Crystal record: Li2Al2SeS3 (C2)

Li2Al2SeS3 was derived from AgAlSe2 (I-42d) by replacing 75% of the Se by S in an ordered pattern, then replacing Ag by Li.

Method
Structure relaxed by HSE06 in our DFT code. Relaxed separately: r2SCAN (our DFT code) and the machine-learned potential MACE-MPA-0.

Computing times, on virtual CPUs of a shared AMD EPYC server
Method | k-points | One run
HSE06 (our DFT code) | 4×4×4 | 1.7 min on 1 CPU
r2SCAN (our DFT code) | 7×7×7 | 2.3 min on 1 CPU
r2SCAN+D4 (VASP) | 7×7×7 | not given
HISS (our DFT code) | 3×3×3 | 59 s on 1 CPU
MACE-MPA-0 | n/a | under 1 s on 1 CPU
One run is the wall time to compute the 8-atom cell from scratch, at fixed geometry with those k-points, plus any analysis of its bands, orbitals and charges, which differs between methods. Semilocal runs correct the energies, forces and stresses of HSE06 (our DFT code) and HISS (our DFT code) for a coarse k-mesh, and a single run's time leaves them out.

The formation energy's elemental references include the S8 molecule.

Structure
The crystal is monoclinic (C2). Its primitive cell in JSON:
{"lattice_angstrom": [[-2.8058, 2.8004, 5.1517], [2.8058, -2.8734, 5.1908], [2.8058, 2.8734, -5.1908]], "species": ["Al", "Al", "S", "S", "S", "Se", "Li", "Li"], "fractional": [[0.2464, 0.7449, 0.4869], [0.5036, 0.4905, 0.9985], [0.594, 0.6204, 0.4645], [0.156, 0.1204, 0.5264], [0.875, 0.3983, 0.0233], [0.375, 0.8556, 0.9806], [0.7672, 0.2665, 0.5207], [0.9828, 0.0035, 0.9993]]}

Li has 3 S at 2.43 to 2.46 and 1 Se at 2.54 Å; Al has 3 S at 2.26 to 2.27 and 1 Se at 2.38 Å.

Properties
Property | HSE06 | r2SCAN | MACE-MPA-0
Band gap (eV) | 4.36 | 3.84 | n/a
Formation energy (eV/atom) | −1.377 | −1.434 | −1.236
Volume per atom (Å³) | 20.58 | 20.60 | 20.98
Bulk modulus (GPa) | n/a | n/a | 43
Harmonic-mean electron mass (m_e) | n/a | 0.421 | n/a
Shear modulus (GPa) | n/a | n/a | 22

In HSE06 the gap is direct. HLE17 in the program VASP has no result, as it failed a test of convergence.

Stability
At 0 K, HSE06 finds no imaginary vibration at the zone centre.